Relaxed structures: Ca2V2O7

Films of Ca2V2O7 with (110) faces were cut to different thicknesses. Each has the bulk's composition, and bare surfaces. Indices refer to the conventional cell of the ordered crystal (C2/m). The in-plane lattice was held at the bulk's, and all atoms relaxed.

Ca2V2O7 (C2/m), relaxed in r2SCAN+D3(BJ)-ATM:
{"group": "C2/m", "cell": {"a": 7.208, "b": 9.204, "c": 4.939, "beta": 102.15}, "sites": [["Ca", "4g", 0, 0.3043, 0], ["O", "2c", 0, 0, 0.5], ["O", "4i", 0.1132, 0.5, 0.2862], ["O", "8j", 0.242, 0.1512, 0.2238], ["V", "4i", 0.2258, 0, 0.4118]]}

The (110) surface of Ca2V2O7 (C2/m), 5.6 Å film, relaxed in HSE06:
11
Lattice="4.9519 -0.0078 0 -0.7766 5.8405 0 0 0 17.372" pbc="T T F"
O 1.619 1.209 6.506
O 3.389 3.362 6.496
Ca -0.088 5.027 7.095
V 2.365 2.406 7.385
O 1.238 3.486 8.112
O 3.241 1.573 8.686
O -0.485 5.507 9.26
V 4.117 0.74 9.987
Ca 0.842 3.967 10.277
O -0.089 1.944 10.866
O 2.316 5.624 10.876

The (110) surface of Ca2V2O7 (C2/m), 5.6 Å film, relaxed in PBEsol:
11
Lattice="4.9439 0.0001 0 -0.7661 5.7981 0 0 0 17.372" pbc="T T F"
O 1.608 1.184 6.492
O 3.388 3.363 6.487
Ca -0.095 4.995 7.103
V 2.357 2.392 7.382
O 1.213 3.469 8.113
O 3.238 1.567 8.686
O -0.447 5.462 9.259
V 4.12 0.741 9.99
Ca 0.862 3.936 10.269
O -0.076 1.949 10.88
O 2.322 5.569 10.885

The (110) surface of Ca2V2O7 (C2/m), 5.6 Å film, relaxed in r2SCAN:
11
Lattice="4.9509 -0.0006 0 -0.768 5.8207 0 0 0 17.372" pbc="T T F"
O 1.607 1.198 6.489
O 3.388 3.368 6.48
Ca -0.096 5.015 7.087
V 2.36 2.401 7.379
O 1.222 3.478 8.113
O 3.243 1.572 8.686
O -0.455 5.487 9.259
V 4.126 0.743 9.993
Ca 0.862 3.951 10.285
O -0.073 1.947 10.883
O 2.329 5.597 10.892

The (110) surface of Ca2V2O7 (C2/m), 5.6 Å film, relaxed in r2SCAN+D3(BJ)-ATM:
11
Lattice="4.9387 0.003 0 -0.7619 5.7955 0 0 0 17.372" pbc="T T F"
O 1.603 1.191 6.485
O 3.384 3.354 6.473
Ca -0.102 4.998 7.089
V 2.356 2.392 7.375
O 1.221 3.469 8.109
O 3.236 1.568 8.686
O -0.45 5.459 9.263
V 4.115 0.744 9.997
Ca 0.873 3.931 10.283
O -0.07 1.942 10.887
O 2.326 5.577 10.899

The (110) surface of Ca2V2O7 (C2/m), 11.2 Å film, relaxed in HSE06:
22
Lattice="4.9519 -0.0078 0 -0.7766 5.8405 0 0 0 22.9545" pbc="T T F"
O 3.318 3.439 6.41
O 1.735 1.154 6.648
Ca -0.075 4.991 7.078
V 2.411 2.472 7.408
O 1.226 3.469 8.124
O 3.464 1.855 8.718
O 4.171 5.342 9.181
V 4.032 0.712 9.927
Ca 0.696 3.838 10.384
O 2.73 0.015 10.714
O 0.019 1.624 10.979
O 2.276 3.105 11.975
O -0.435 4.714 12.241
Ca 1.599 0.891 12.57
V 3.214 4.009 13.028
O 2.299 5.22 13.774
O 3.783 2.867 14.237
O 1.069 1.26 14.83
V -0.116 2.258 15.547
Ca 1.593 5.579 15.876
O 0.56 3.575 16.307
O 3.929 1.283 16.544

The (110) surface of Ca2V2O7 (C2/m), 11.2 Å film, relaxed in PBEsol:
22
Lattice="4.9439 0.0001 0 -0.7661 5.7981 0 0 0 22.9545" pbc="T T F"
O 3.301 3.418 6.413
O 1.716 1.107 6.662
Ca -0.094 4.934 7.099
V 2.394 2.44 7.425
O 1.191 3.434 8.144
O 3.463 1.844 8.735
O 4.184 5.284 9.196
V 4.028 0.703 9.952
Ca 0.698 3.804 10.387
O 1.945 5.795 10.739
O 0.023 1.624 11.014
O 2.276 3.076 11.941
O -0.413 4.703 12.215
Ca 1.601 0.896 12.567
V 3.215 3.997 13.002
O 2.293 5.214 13.759
O 3.78 2.856 14.219
O 1.108 1.266 14.81
V -0.095 2.26 15.529
Ca 1.627 5.563 15.855
O 0.583 3.593 16.293
O 3.942 1.282 16.542

The (110) surface of Ca2V2O7 (C2/m), 11.2 Å film, relaxed in r2SCAN:
22
Lattice="4.9509 -0.0006 0 -0.768 5.8207 0 0 0 22.9545" pbc="T T F"
O 3.359 3.49 6.413
O 1.816 1.165 6.682
Ca -0.039 5.025 7.083
V 2.463 2.517 7.436
O 1.239 3.497 8.131
O 3.528 1.958 8.773
O 4.188 5.355 9.181
V 4.034 0.74 9.955
Ca 0.666 3.82 10.372
O 2.703 0.022 10.702
O 0.013 1.614 11.057
O 2.288 3.104 11.897
O -0.402 4.695 12.253
Ca 1.635 0.897 12.583
V 3.218 3.977 13
O 2.297 5.182 13.773
O 3.724 2.759 14.181
O 1.062 1.221 14.823
V -0.162 2.201 15.518
Ca 1.572 5.513 15.872
O 0.485 3.553 16.272
O 3.893 1.227 16.541

The (110) surface of Ca2V2O7 (C2/m), 11.2 Å film, relaxed in r2SCAN+D3(BJ)-ATM:
22
Lattice="4.9387 0.003 0 -0.7619 5.7955 0 0 0 22.9545" pbc="T T F"
O 3.43 3.557 6.445
O 1.937 1.213 6.737
Ca 0.037 5.087 7.11
V 2.548 2.587 7.48
O 1.295 3.545 8.148
O 3.608 2.073 8.841
O 4.191 5.384 9.188
V 4.029 0.776 9.982
Ca 0.622 3.8 10.362
O 2.675 0.049 10.67
O 0.002 1.592 11.135
O 2.297 3.107 11.82
O -0.376 4.651 12.285
Ca 1.677 0.9 12.592
V 3.208 3.926 12.973
O 2.284 5.114 13.766
O 3.629 2.629 14.113
O 1.005 1.155 14.807
V -0.248 2.112 15.474
Ca 1.5 5.408 15.845
O 0.362 3.486 16.217
O 3.807 1.145 16.509

The (110) surface of Ca2V2O7 (C2/m), 16.7 Å film, relaxed in HSE06:
33
Lattice="4.9519 -0.0078 0 -0.7766 5.8405 0 0 0 28.537" pbc="T T F"
O 3.285 3.423 6.384
O 1.685 1.149 6.614
Ca -0.108 4.978 7.052
V 2.373 2.457 7.379
O 1.198 3.463 8.104
O 3.421 1.826 8.684
O 4.157 5.345 9.154
V 4.02 0.713 9.903
Ca 0.712 3.85 10.368
O 2.721 0.021 10.706
O 0.006 1.661 10.926
O 2.25 3.093 12.081
O -0.52 4.802 12.107
Ca 1.539 0.885 12.546
V 3.208 4.104 13.017
O 2.258 5.277 13.753
O 4.006 3.149 14.268
O 0.801 1.029 14.784
V -0.148 2.202 15.52
Ca 1.521 5.421 15.991
O 3.58 1.504 16.43
O 0.809 3.213 16.456
O 3.054 4.645 17.611
O 1.115 0.445 17.831
Ca 2.348 2.456 18.169
V 3.992 5.585 18.634
O 3.855 0.953 19.383
O -0.361 4.48 19.853
O 1.861 2.843 20.433
V 0.687 3.848 21.158
Ca 3.168 1.328 21.485
O 1.375 5.156 21.923
O -0.225 2.883 22.153

The (110) surface of Ca2V2O7 (C2/m), 16.7 Å film, relaxed in PBEsol:
33
Lattice="4.9439 0.0001 0 -0.7661 5.7981 0 0 0 28.537" pbc="T T F"
O 3.282 3.401 6.409
O 1.677 1.102 6.643
Ca -0.118 4.923 7.091
V 2.365 2.424 7.415
O 1.173 3.427 8.141
O 3.423 1.807 8.723
O 4.174 5.28 9.188
V 4.018 0.695 9.95
Ca 0.718 3.81 10.388
O 1.937 5.794 10.751
O 0.01 1.657 10.98
O 2.243 3.06 12.069
O -0.503 4.784 12.094
Ca 1.538 0.883 12.563
V 3.206 4.086 13.009
O 2.252 5.267 13.757
O 4.004 3.133 14.268
O 0.813 1 14.78
V -0.141 2.181 15.527
Ca 1.527 5.384 15.974
O 3.568 1.482 16.443
O 0.822 3.206 16.468
O 3.055 4.609 17.557
O 1.128 0.472 17.786
Ca 2.347 2.456 18.149
V 3.991 5.571 18.587
O 3.834 0.986 19.349
O -0.358 4.459 19.814
O 1.892 2.839 20.396
V 0.7 3.842 21.122
Ca 3.183 1.343 21.446
O 1.388 5.164 21.894
O -0.217 2.865 22.128

The (110) surface of Ca2V2O7 (C2/m), 16.7 Å film, relaxed in r2SCAN:
33
Lattice="4.9509 -0.0006 0 -0.768 5.8207 0 0 0 28.537" pbc="T T F"
O 3.293 3.433 6.377
O 1.712 1.127 6.626
Ca -0.11 4.971 7.052
V 2.385 2.459 7.391
O 1.186 3.457 8.108
O 3.445 1.865 8.712
O 4.173 5.331 9.161
V 4.023 0.723 9.928
Ca 0.717 3.836 10.364
O 2.706 0.022 10.719
O 0.008 1.668 10.97
O 2.254 3.089 12.059
O -0.5 4.803 12.094
Ca 1.546 0.897 12.559
V 3.218 4.105 13.006
O 2.263 5.287 13.751
O 4.01 3.145 14.268
O 0.805 1.003 14.786
V -0.149 2.185 15.531
Ca 1.523 5.393 15.978
O 3.568 1.487 16.443
O 0.815 3.201 16.478
O 3.061 4.622 17.567
O 1.13 0.448 17.818
Ca 2.352 2.454 18.173
V 3.996 5.567 18.609
O 3.846 0.958 19.376
O -0.377 4.425 19.825
O 1.883 2.833 20.429
V 0.683 3.831 21.146
Ca 3.178 1.319 21.485
O 1.357 5.163 21.911
O -0.224 2.858 22.16

The (110) surface of Ca2V2O7 (C2/m), 16.7 Å film, relaxed in r2SCAN+D3(BJ)-ATM:
33
Lattice="4.9387 0.003 0 -0.7619 5.7955 0 0 0 28.537" pbc="T T F"
O 3.301 3.463 6.39
O 1.74 1.152 6.646
Ca -0.095 4.991 7.069
V 2.402 2.489 7.41
O 1.194 3.477 8.121
O 3.46 1.914 8.738
O 4.173 5.342 9.176
V 4.018 0.754 9.948
Ca 0.721 3.84 10.37
O 2.696 0.049 10.723
O 0.007 1.686 11.002
O 2.259 3.094 12.053
O -0.484 4.802 12.101
Ca 1.552 0.916 12.571
V 3.222 4.103 13.006
O 2.267 5.281 13.752
O 4.002 3.134 14.268
O 0.798 0.985 14.785
V -0.156 2.163 15.531
Ca 1.514 5.35 15.966
O 3.549 1.464 16.436
O 0.806 3.172 16.484
O 3.058 4.579 17.535
O 1.132 0.421 17.814
Ca 2.345 2.426 18.167
V 3.987 5.515 18.589
O 3.831 0.927 19.361
O -0.395 4.352 19.799
O 1.871 2.788 20.416
V 0.663 3.776 21.127
Ca 3.16 1.274 21.468
O 1.326 5.114 21.891
O -0.235 2.803 22.147
